Relaxed structures: Hf4AuAgAl6

In Hf4AuAgAl6, every Ag atom was replaced by Mg or Cu. Each began in the structure of Hf4AuAgAl6, and the atoms and the lattice relaxed within its symmetry.

Hf4AuAgAl6 (C2/m), relaxed in PBE (CP2K):
{"group": "C2/m", "cell": {"a": 9.088, "b": 5.336, "c": 9.239, "beta": 109.87}, "sites": [["Ag", "2a", 0, 0, 0], ["Al", "4e", 0.25, 0.25, 0], ["Al", "4f", 0.25, 0.25, 0.5], ["Al", "4i", 0.2489, 0, 0.2504], ["Au", "2d", 0, 0.5, 0.5], ["Hf", "4i", 0.0646, 0.5, 0.1892], ["Hf", "4i", 0.0654, 0, 0.6877]]}

Hf4AuMgAl6 (C2/m), relaxed in PBE (CP2K):
{"group": "C2/m", "cell": {"a": 9.189, "b": 5.351, "c": 9.254, "beta": 109.73}, "sites": [["Al", "4e", 0.25, 0.25, 0], ["Al", "4f", 0.25, 0.25, 0.5], ["Al", "4i", 0.2472, 0.5, 0.7462], ["Au", "2d", 0, 0.5, 0.5], ["Hf", "4i", 0.0651, 0, 0.6876], ["Hf", "4i", 0.0652, 0.5, 0.189], ["Mg", "2a", 0, 0, 0]]}

Hf4AuCuAl6 (C2/m), relaxed in PBE (CP2K):
{"group": "C2/m", "cell": {"a": 8.978, "b": 5.299, "c": 9.171, "beta": 110.04}, "sites": [["Al", "4e", 0.25, 0.25, 0], ["Al", "4f", 0.25, 0.25, 0.5], ["Al", "4i", 0.2411, 0, 0.2457], ["Au", "2d", 0, 0.5, 0.5], ["Cu", "2a", 0, 0, 0], ["Hf", "4i", 0.0622, 0.5, 0.1852], ["Hf", "4i", 0.0654, 0, 0.691]]}
